Crystal record: Pt2Co3NiCu6 (Cm)

Pt2Co3NiCu6 was derived from PtNi2Cu3 (Amm2; itself made from Ni by substitution) by replacing 75% of the Ni by Co in an ordered pattern.

Structure relaxed by r2SCAN in the program VASP. Relaxed separately: PBEsol (VASP) and the machine-learned potential MACE-MPA-0.

Computing times, on virtual CPUs of a shared Intel Xeon server
Method | k-points | One run
r2SCAN (VASP) | 7×7×5 | 18 min on 16 CPUs
PBEsol (VASP) | 7×7×5 | 4.8 min on 12 CPUs
MACE-MPA-0 | n/a | under 1 s on 1 CPU
One run is the wall time to compute the 12-atom cell from scratch, at fixed geometry with those k-points, plus any analysis of its bands, orbitals and charges, which differs between methods.

r2SCAN tends to overstate a metal's moments. The density of states is a broadened average over interpolated bands, and can be 20% or more from the value at the Fermi level itself. The spins were started parallel, and another order may lie lower.

Property | r2SCAN | PBEsol | MACE-MPA-0
Formation energy (eV/atom) | 0.017 | 0.048 | 0.023
Spin moment per atom (μB) | 0.55 | 0.42 | n/a
Volume per atom (Å³) | 12.15 | 11.80 | 12.43
Bulk modulus (GPa) | n/a | n/a | 171
Density of states within 0.4 eV of E_F (states/eV per atom) | 0.65 | 0.96 | n/a

It has no band gap in r2SCAN.

At 0 K, MACE-MPA-0 finds no imaginary vibration in a supercell of 48 atoms. Its r2SCAN energy of mixing from PtNi2Cu3 and PtCo2Cu3 in the Amm2 structure is +7 meV/atom.

The crystal is monoclinic (Cm). Its primitive cell in fractional coordinates:
a, b, c = 5.015, 5.015, 6.632 Å; α, β, γ = 95.94°, 95.94°, 116.85°
Co 0.9481 0.9481 0.7966
Co 0.7757 0.7757 0.1042
Co 0.279 0.279 0.1047
Ni 0.4462 0.4462 0.7944
Cu 0.4702 0.9698 0.8842
Cu 0.9698 0.4702 0.8842
Cu 0.1402 0.6395 0.5572
Cu 0.6395 0.1402 0.5572
Cu 0.3033 0.8025 0.2106
Cu 0.8025 0.3033 0.2106
Pt 0.1122 0.1122 0.4465
Pt 0.6132 0.6132 0.4496